Crystal record: AgCuSe6 (C2/m)

AgCuSe6 was built from AgCuS6 (P-1) by replacing S by Se.

We optimised the atoms and lattice with plane-wave r2SCAN+rVV10 in VASP, keeping the symmetry.

Computing times, on virtual CPUs of a shared AMD EPYC server
Method | k-points | One run
r2SCAN+rVV10 (VASP) | 11×6×11 | 7.6 min on 16 CPUs
HSE06 (VASP) | 10×6×10 | 3.9 h on 16 CPUs
One run is the wall time to compute the 8-atom cell from scratch, at fixed geometry with those k-points, plus any analysis of its bands, orbitals and charges, which differs between methods. HSE06 (VASP) takes its exact exchange from every second k-point along each axis.

The density of states is a broadened average over interpolated bands, and can be 20% or more from the value at the Fermi level itself. The k-mesh alone can make changes of about 3% in the density of states, so its trend here is hardly resolved.

The crystal is monoclinic, C2/m (No. 12), with a = 14.585 Å, b = 3.758 Å, c = 7.222 Å, β = 98.8°. Its sites are Se 4i (0.7054, 0, 0.244), 4i (0.3803, 0, 0.052), 4i (0.4032, 0, 0.539); Cu 2c (0, 0, 1/2); Ag 2a (0, 0, 0).

Property | r2SCAN+rVV10
Formation energy (eV/atom) | 0.005
Volume per atom (Å³) | 24.45
Density of states at E_F (states/eV per atom) | 0.33

It has no band gap in r2SCAN+rVV10, and the states at the Fermi level are mainly Se p. It has none in HSE06 either.